Relaxed structures: Cd2MnI6

In Cd2MnI6, a fraction x of the I atoms was replaced by Cl. Every composition used one cell of 9 atoms with 6 of these sites, and the atoms and the lattice relaxed.

Cd2MnI6 (P-31m), spin-polarized, relaxed in optPBE-vdW (VASP):
{"group": "P-31m", "cell": {"a": 7.419, "c": 7.004}, "sites": [["Cd", "2c", "1/3", "2/3", 0], ["I", "6k", 0, 0.3225, 0.2451], ["Mn", "1a", 0, 0, 0]]}

Cd2MnI6 (P-31m), spin-polarized, relaxed in LDA (CP2K):
{"group": "P-31m", "cell": {"a": 7.18, "c": 6.699}, "sites": [["Cd", "2c", "1/3", "2/3", 0], ["I", "6k", 0, 0.3222, 0.2509], ["Mn", "1a", 0, 0, 0]]}

Cd2MnI5Cl (Cm), spin-polarized, relaxed in rVV10 (our DFT code):
{"group": "Cm", "cell": {"a": 7.225, "b": 12.671, "c": 6.712, "beta": 90.71}, "sites": [["Cd", "4b", 0.0043, 0.3356, 0.0049], ["Cl", "2a", 0.1895, 0.5, 0.2114], ["I", "2a", 0.32, 0, 0.7531], ["I", "4b", 0.1658, 0.1623, 0.2623], ["I", "4b", 0.3343, 0.3397, 0.744], ["Mn", "2a", 0.4818, 0.5, 0.0131]]}

Cd2MnI2Cl4 (C2/m), spin-polarized, relaxed in rVV10 (our DFT code):
{"group": "C2/m", "cell": {"a": 6.947, "b": 11.711, "c": 6.488, "beta": 96.06}, "sites": [["Cd", "4g", 0, 0.3317, 0], ["Cl", "8j", 0.1773, 0.1587, 0.2144], ["I", "4i", 0.1987, 0.5, 0.2864], ["Mn", "2a", 0, 0, 0]]}

Cd2MnI2Cl4 (C2/m), spin-polarized, relaxed in optPBE-vdW (VASP):
{"group": "C2/m", "cell": {"a": 6.988, "b": 11.737, "c": 6.645, "beta": 96.12}, "sites": [["Cd", "4g", 0, 0.3317, 0], ["Cl", "8j", 0.177, 0.1583, 0.2091], ["I", "4i", 0.1983, 0.5, 0.2793], ["Mn", "2a", 0, 0, 0]]}

Cd2MnI2Cl4 (C2/m), spin-polarized, relaxed in LDA (CP2K):
{"group": "C2/m", "cell": {"a": 6.767, "b": 11.387, "c": 6.439, "beta": 97.07}, "sites": [["Cd", "4g", 0, 0.3326, 0], ["Cl", "8j", 0.1811, 0.1567, 0.2099], ["I", "4i", 0.204, 0.5, 0.2864], ["Mn", "2a", 0, 0, 0]]}

Cd2MnICl5 (Cm), spin-polarized, relaxed in rVV10 (our DFT code):
{"group": "Cm", "cell": {"a": 6.824, "b": 11.599, "c": 6.076, "beta": 90.41}, "sites": [["Cd", "4b", 0.497, 0.1684, 0.005], ["Cl", "2a", 0.3198, 0, 0.2451], ["Cl", "4b", 0.1566, 0.1582, 0.7716], ["Cl", "4b", 0.3448, 0.3381, 0.2385], ["I", "2a", 0.1713, 0.5, 0.7123], ["Mn", "2a", 0.0119, 0, 0.0125]]}

Cd2MnCl6 (P-31m), spin-polarized, relaxed in rVV10 (our DFT code):
{"group": "P-31m", "cell": {"a": 6.636, "c": 5.751}, "sites": [["Cd", "2c", "1/3", "2/3", 0], ["Cl", "6k", 0, 0.3206, 0.2495], ["Mn", "1a", 0, 0, 0]]}

Cd2MnCl6 (P-31m), spin-polarized, relaxed in optPBE-vdW (VASP):
{"group": "P-31m", "cell": {"a": 6.656, "c": 5.891}, "sites": [["Cd", "2c", "1/3", "2/3", 0], ["Cl", "6k", 0, 0.3202, 0.2436], ["Mn", "1a", 0, 0, 0]]}
